Crystal record: SrZnTi2N4 (P4mm)

This crystal was derived from SrCaTi2N4 (P4mm) by replacing Ca by Zn.

We optimised the atoms and lattice with plane-wave HSE06 in VASP, keeping the symmetry. We then ran RPA@r2SCAN (VASP) on the result. For comparison we relaxed it with r2SCAN (VASP).

Computing times, on virtual CPUs of a shared Intel Xeon server
Method | k-points | One run
HSE06 (VASP) | 4×4×2 | 6.1 min on 12 CPUs
r2SCAN (VASP) | 7×7×4 | 4.7 min on 1 CPU
r2SCAN-L (VASP) | 7×7×4 | 2.7 min on 2 CPUs
HSE12s (VASP) | 4×4×2 | 4.3 min on 12 CPUs
RPA@r2SCAN (VASP) | n/a | 2.1 h on 16 CPUs
One run is the wall time to compute the 8-atom cell from scratch, at fixed geometry with those k-points, plus any analysis of its bands, orbitals and charges, which differs between methods. Semilocal runs correct the energies, forces and stresses of HSE06 (VASP) for a coarse k-mesh, and a single run's time leaves them out. The RPA's time for a cell covers about twenty starts of its program, on the primitive cell and several k-meshes, which count as one run.

A machine-learned potential finds that this structure, once disturbed, distorts and gains at least 143 meV per atom. The RPA's numerical error is about 5 meV per atom in a crystal with a clear gap and 15 in one without, or at times three times that, so it doesn't resolve smaller differences. The HSE06 k-mesh is coarse, which can put its gap about 0.05 eV off.

The crystal is tetragonal (P4mm). Its primitive cell in fractional coordinates:
a, b, c = 3.76, 3.76, 7.53 Å; α, β, γ = 90°, 90°, 90°
N 0 0 0.3277
N 0.5 0.5 0.0047
N 0.5 0 0.673
N 0 0.5 0.673
Zn 0.5 0.5 0.2668
Ti 0 0 0.57
Ti 0.5 0.5 0.7571
Sr 0 0 0.0067

At 0 K, PBEsol in the program VASP finds it unstable, with imaginary vibration at the zone centre (down to 225i cm⁻¹).

Band gap (eV): HSE06 gives 1.06, r2SCAN gives 0.46
Formation energy (eV/atom): HSE06 gives −1.057, r2SCAN gives −1.159, RPA@r2SCAN gives −0.983
Volume per atom (Å³): HSE06 gives 13.31, r2SCAN gives 13.48
Harmonic-mean electron mass (m_e): r2SCAN gives 0.445
Harmonic-mean hole mass (m_e): r2SCAN gives 0.43

In HSE06 the gap is indirect; the valence edge is mainly N p; the conduction edge is mainly Ti d and Zn s. PBEsol in the program VASP disagrees on the band gap, giving 0.10 eV. Local-orbital WC in the program SIESTA disagrees on the band gap, giving 0.15 eV. GLLB-SC in the program GPAW has no result, as it failed a test of convergence.